Relaxed structures: Ti3AlN

In Ti3AlN, every Ti atom was replaced by Mn, Zr or Sn. Each began in the structure of Ti3AlN, and the atoms and the lattice relaxed within its symmetry.

Ti3AlN (Pm-3m), unstable to distortion according to a learned potential, relaxed in LAK (VASP):
{"group": "Pm-3m", "cell": {"a": 4.151}, "sites": [["Al", "1a", 0, 0, 0], ["N", "1b", 0.5, 0.5, 0.5], ["Ti", "3c", 0, 0.5, 0.5]]}

Mn3AlN (Pm-3m), spin-polarized, relaxed in PBEsol (GPAW):
{"group": "Pm-3m", "cell": {"a": 3.735}, "sites": [["Al", "1a", 0, 0, 0], ["Mn", "3c", 0, 0.5, 0.5], ["N", "1b", 0.5, 0.5, 0.5]]}

Zr3AlN (Pm-3m), unstable to distortion according to a learned potential, relaxed in PBEsol (GPAW):
{"group": "Pm-3m", "cell": {"a": 4.416}, "sites": [["Al", "1a", 0, 0, 0], ["N", "1b", 0.5, 0.5, 0.5], ["Zr", "3c", 0, 0.5, 0.5]]}

Sn3AlN (Pm-3m), unstable to distortion according to a learned potential, relaxed in LAK (VASP):
{"group": "Pm-3m", "cell": {"a": 4.779}, "sites": [["Al", "1a", 0, 0, 0], ["N", "1b", 0.5, 0.5, 0.5], ["Sn", "3c", 0, 0.5, 0.5]]}

Zr3AlN (Pm-3m), held on the lattice of Ti3AlN, relaxed in PBEsol (GPAW):
{"group": "Pm-3m", "cell": {"a": 4.092}, "sites": [["Al", "1a", 0, 0, 0], ["N", "1b", 0.5, 0.5, 0.5], ["Zr", "3c", 0, 0.5, 0.5]]}
